Computed properties of In4HfZrSi2O14 (Cm)

In4HfZrSi2O14 was modelled from Y2HfSiO7 (Cm; itself made from Y2Si2O7 by substitution) by replacing 50% of the Hf by Zr in an ordered pattern, then replacing Y by In.

Method
GPAW relaxed the cell in LDA, with GPAW's LDA PAW data sets, plane waves to 800 eV, Gaussian smearing of 0.02 eV. That geometry also served for the hybrid HSEsol (VASP). A copy was also relaxed with the machine-learned potential SevenNet-l3i5.

Computing times, on virtual CPUs of a shared server
Method | k-points | One run
LDA (GPAW) | 4×3×3 | 6 min on 8 CPUs
SCAN (VASP) | 4×3×3 | not given
HSEsol (VASP) | 2×2×2 | not given
SevenNet-l3i5 | n/a | 1.1 s on 1 CPU
One run is the wall time to compute the 22-atom cell from scratch, at fixed geometry with those k-points, plus any analysis of its bands, orbitals and charges, which differs between methods.

Structure
The crystal is monoclinic, Cm (No. 8), with a = 11.155 Å, b = 8.652 Å, c = 6.574 Å, β = 114.4°. Its sites are O 4b (0.3836, 0.342, 0.119), 4b (0.3835, 0.158, 0.619), 4b (0.0997, 0.313, 0.353), 4b (0.0993, 0.187, 0.852), 2a (0.7352, 0, 0.758), 2a (0.2330, 0, 0.256), 2a (0.6637, 0, 0.089), 2a (0.1649, 0, 0.592), 2a (0.8924, 0, 0.494), 2a (0.3929, 0, 0.997); Si 2a (0.7935, 0, 0.028), 2a (0.2931, 0, 0.526); In 4b (0.4961, 0.302, 0.494), 4b (0.4967, 0.197, 0.995); Zr 2a (0.7070, 0, 0.450); Hf 2a (0.2066, 0, 0.947).

Properties
Property | Method and value
Band gap (eV) | LDA gives 2.87, HSEsol gives 4.55
Formation energy (eV/atom) | LDA gives −2.655, SevenNet-l3i5 gives −2.352
Volume per atom (Å³) | LDA gives 13.13, SevenNet-l3i5 gives 14.10
Bulk modulus (GPa) | SevenNet-l3i5 gives 109

In LDA the gap is direct; the valence edge is mainly O p; the conduction edge is mainly In s and O s.

Stability
At 0 K, SevenNet-l3i5 finds no imaginary vibration in a supercell of 44 atoms.